Crystal record: V2HfMoO8 (Cmm2)

The starting structure is that of VO2 (P4_2/mnm), with 1/4 of the V replaced by Mo and 1/4 of the V replaced by Hf in one ordered arrangement.

How was it computed?
Structure relaxed by PBEsol in our DFT code. Also run on that structure: r2SCAN (VASP). Relaxed separately: the machine-learned potential PET-OMat-S.

Computing times, on virtual CPUs of a shared AMD EPYC server
Method | k-points | One run
PBEsol (our DFT code) | 7×7×5 | 87 s on 1 CPU
r2SCAN (VASP) | 7×7×5 | not given
r2SCAN-L (VASP) | 7×7×5 | not given
v2-sregTM (VASP) | 7×7×5 | not given
HSE06 (our DFT code) | 7×7×5 | 89 s on 8 CPUs
PET-OMat-S | n/a | under 1 s on 1 CPU
One run is the wall time to compute the 12-atom cell from scratch, at fixed geometry with those k-points, plus any analysis of its bands, orbitals and charges, which differs between methods.

PBEsol often misses the gap of magnetic compounds like this one. Bulk V2HfMoO8 was computed with parallel spins. At its relaxed geometry under PBEsol, one antiparallel start ends within 15 meV per magnetic atom, so the true order is left open. A review of the runs doubts the spin moment per atom from r2SCAN (VASP), as the run may have ended in a false, metastable or unconverged electronic or spin state.

Where are the atoms?
data_V2HfMoO8
_symmetry_space_group_name_H-M 'Cmm2'
_symmetry_Int_Tables_number 35
_cell_length_a 6.555
_cell_length_b 6.674
_cell_length_c 5.846
_cell_angle_alpha 90
_cell_angle_beta 90
_cell_angle_gamma 90
loop_
_atom_site_label
_atom_site_fract_x
_atom_site_fract_y
_atom_site_fract_z
O1 0.2919 0 0.983
O2 0 0.1865 0.2488
O3 0.2954 0 0.5194
O4 0 0.2131 0.753
V1 0 0 0.971
V2 0 0.5 0.7563
Mo1 0 0 0.5185
Hf1 0 0.5 0.2457

What is known of its stability?
At 0 K, PBEsol finds no imaginary vibration at the zone centre.

What does the calculation predict?
Property | PBEsol | PET-OMat-S | r2SCAN
Formation energy (eV/atom) | −2.539 | n/a | n/a
Spin moment per atom (μB) | 0.19 | n/a | 0.30
Volume per atom (Å³) | 10.66 | 11.32 | n/a
Bulk modulus (GPa) | 243 | 214 | n/a

It has no band gap in PBEsol, and the states at the Fermi level are mainly V d and Mo d. r2SCAN in our DFT code has no result, as its electronic state failed the program's own checks. The hybrid HISS in our DFT code has no result, as its electronic state failed the program's own checks.